Hexagonal TiNiIn from first principles

TiNiIn was derived from TiNiGa (P-62m) by replacing Ga by In.

Method
Our DFT code relaxed the cell in r2SCAN, with our DFT code's soft PAW datasets, plane waves to 500 eV, Gaussian smearing of 0.1 eV. That geometry also served for LDA (GPAW). A copy was also relaxed with PBEsol (our DFT code) and the machine-learned potential MACE-MPA-0.

Computing times, on virtual CPUs of a shared AMD EPYC server
Method | k-points | One run
r2SCAN (our DFT code) | 6×6×10 | 72 s on 1 CPU
PBEsol (our DFT code) | 6×6×10 | 51 s on 1 CPU
LDA (GPAW) | 6×6×10 | not given
r2SCAN (our DFT code, second run) | 6×6×10 | 42 s on 1 CPU
MACE-MPA-0 | n/a | under 1 s on 1 CPU
One run is the wall time to compute the 9-atom cell from scratch, at fixed geometry with those k-points, plus any analysis of its bands, orbitals and charges, which differs between methods.

The properties listed below are for a state with no moment on Ni. The density of states is a broadened average over interpolated bands, and can be 20% or more from the value at the Fermi level itself.

Structure
{"space_group": "P-62m (No. 189)", "abc_angstrom": [7.135, 7.135, 3.226], "angles": [90, 90, 120], "sites": [["Ti", "3f", 0, 0.6062, 0], ["Ni", "1a", 0, 0, 0], ["Ni", "2d", 0.3333, 0.6667, 0.5], ["In", "3g", 0, 0.2749, 0.5]]}

Stability
At 0 K, r2SCAN finds no imaginary vibration at the zone centre, though MACE-MPA-0 finds it unstable, with imaginary vibration in a supercell of 36 atoms (down to 56i cm⁻¹).

Properties
Property | r2SCAN | PBEsol | MACE-MPA-0 | LDA
Formation energy (eV/atom) | −0.305 | −0.307 | −0.263 | n/a
Volume per atom (Å³) | 15.80 | 15.51 | 16.10 | n/a
Bulk modulus (GPa) | n/a | 140 | 129 | n/a
Density of states within 0.4 eV of E_F (states/eV per atom) | 0.68 | 0.73 | n/a | 0.75
Shear modulus (GPa) | n/a | 51 | 43 | n/a
Debye temperature from elasticity (K) | n/a | 342 | 316 | n/a

It has no band gap in r2SCAN, and the states at the Fermi level are mainly Ti d and Ni d.